Relaxed structures: HgZn2Se2Te

One point defect at a time was put into HgZn2Se2Te: Zn vacancy (next to 1 Se and 3 Te); Te vacancy; Se-on-Hg antisite. The perfect cell has 24 atoms. Its lattice was held, and the atoms relaxed.

HgZn2Se2Te (P3m1), relaxed in r2SCAN:
{"group": "P3m1", "cell": {"a": 4.229, "c": 10.374}, "sites": [["Hg", "1a", 0, 0, 0.006], ["Se", "1b", "1/3", "2/3", 0.4108], ["Se", "1c", "2/3", "1/3", 0.1073], ["Te", "1a", 0, 0, 0.7371], ["Zn", "1b", "1/3", "2/3", 0.6466], ["Zn", "1c", "2/3", "1/3", 0.3422]]}

A neutral Zn vacancy (next to 1 Se and 3 Te) in HgZn2Se2Te (P3m1), 24-atom cell, relaxed in r2SCAN:
{"group": "P3m1", "cell": {"a": 8.459, "c": 10.374}, "sites": [["Hg", "1b", "1/3", "2/3", 0.0138], ["Hg", "3d", 0.336, 0.168, 0.9978], ["Se", "1a", 0, 0, 0.4239], ["Se", "1c", "2/3", "1/3", 0.1065], ["Se", "3d", 0.0007, 0.5003, 0.4109], ["Se", "3d", 0.1647, 0.3294, 0.1075], ["Te", "1b", "1/3", "2/3", 0.7405], ["Te", "3d", 0.3159, 0.1579, 0.7334], ["Zn", "1c", "2/3", "1/3", 0.3453], ["Zn", "3d", 0.1592, 0.3184, 0.3448], ["Zn", "3d", 0.5021, 0.0043, 0.6468]]}

A neutral Zn vacancy (next to 1 Se and 3 Te) in HgZn2Se2Te (P3m1), 24-atom cell, relaxed in PBEsol:
{"group": "P3m1", "cell": {"a": 8.403, "c": 10.295}, "sites": [["Hg", "1b", "1/3", "2/3", 0.0137], ["Hg", "3d", 0.3348, 0.1674, 0.997], ["Se", "1a", 0, 0, 0.4286], ["Se", "1c", "2/3", "1/3", 0.1035], ["Se", "3d", 0.0006, 0.5003, 0.4108], ["Se", "3d", 0.1646, 0.3291, 0.1073], ["Te", "1b", "1/3", "2/3", 0.7409], ["Te", "3d", 0.3081, 0.1541, 0.7319], ["Zn", "1c", "2/3", "1/3", 0.3438], ["Zn", "3d", 0.1591, 0.3183, 0.3458], ["Zn", "3d", 0.5032, 0.0065, 0.6481]]}

A neutral Te vacancy in HgZn2Se2Te (P3m1), 24-atom cell, relaxed in r2SCAN:
{"group": "P3m1", "cell": {"a": 8.459, "c": 10.374}, "sites": [["Hg", "1a", 0, 0, 0.7414], ["Hg", "3d", 0.5163, 0.0326, 0.0699], ["Se", "1b", "1/3", "2/3", 0.1122], ["Se", "1c", "2/3", "1/3", 0.4072], ["Se", "3d", 0.1658, 0.3316, 0.419], ["Se", "3d", 0.2871, 0.1436, 0.1056], ["Te", "3d", 0.5051, 0.0101, 0.7583], ["Zn", "1b", "1/3", "2/3", 0.3429], ["Zn", "1c", "2/3", "1/3", 0.6423], ["Zn", "3d", 0.193, 0.3861, 0.6471], ["Zn", "3d", 0.3321, 0.166, 0.3388]]}

A neutral Te vacancy in HgZn2Se2Te (P3m1), 24-atom cell, relaxed in PBEsol:
{"group": "P3m1", "cell": {"a": 8.403, "c": 10.295}, "sites": [["Hg", "1a", 0, 0, 0.7213], ["Hg", "3d", 0.5154, 0.0308, 0.0669], ["Se", "1b", "1/3", "2/3", 0.1131], ["Se", "1c", "2/3", "1/3", 0.4095], ["Se", "3d", 0.1658, 0.3316, 0.4196], ["Se", "3d", 0.286, 0.143, 0.106], ["Te", "3d", 0.5054, 0.0107, 0.7621], ["Zn", "1b", "1/3", "2/3", 0.3454], ["Zn", "1c", "2/3", "1/3", 0.6448], ["Zn", "3d", 0.1927, 0.3854, 0.649], ["Zn", "3d", 0.3337, 0.1669, 0.3393]]}

A neutral Se-on-Hg antisite in HgZn2Se2Te (P3m1), 24-atom cell, relaxed in r2SCAN:
24
Lattice="8.4587 0 0 -4.2294 7.3255 0 0 0 10.374" pbc="T T T"
Hg -2.344 4.124 0.005
Hg 0.363 7.04 0.061
Hg 2.438 3.535 0.195
Se 2.088 1.064 1.032
Se 0.04 4.698 1.084
Se 6.178 1.503 1.163
Se 4.118 5.182 1.21
Zn 1.997 1.125 3.535
Zn 4.23 4.695 3.545
Zn -0.029 4.875 3.511
Zn 6.334 1.092 3.593
Se -0.046 2.409 4.237
Se 4.167 2.297 4.264
Se -2.143 6.026 4.264
Se 2.103 6.007 4.277
Zn 0.035 2.388 6.684
Zn 4.183 2.426 6.719
Zn -2.069 6.02 6.706
Zn 2.091 6.034 6.723
Te 6.346 3.595 7.648
Te 4.249 7.28 7.569
Te 2.101 3.616 7.727
Te 0.009 7.296 7.671
Se -0.128 0.904 10.263

A neutral Se-on-Hg antisite in HgZn2Se2Te (P3m1), 24-atom cell, relaxed in PBEsol:
24
Lattice="8.403 0 0 -4.2015 7.2772 0 0 0 10.2949" pbc="T T T"
Hg 2.359 3.76 0.137
Hg 6.036 3.84 0.108
Hg 0.037 7.02 0.071
Se 2.185 1.25 1.06
Se 6.184 1.314 1.076
Se -0.003 4.658 1.088
Se 4.176 5.207 1.203
Zn 2.039 1.097 3.527
Zn 6.335 1.092 3.535
Zn 4.195 4.658 3.514
Zn -0.012 4.842 3.503
Se 4.187 2.275 4.217
Se -0.013 2.387 4.19
Se -2.126 5.974 4.245
Se 2.106 5.971 4.246
Zn -0.002 2.384 6.622
Zn 4.188 2.412 6.658
Zn -2.066 5.977 6.675
Zn 2.052 5.978 6.676
Te 4.195 7.241 7.511
Te 2.086 3.576 7.645
Te 6.301 3.572 7.633
Te -0.007 7.253 7.606
Se -0.024 0.867 10.15
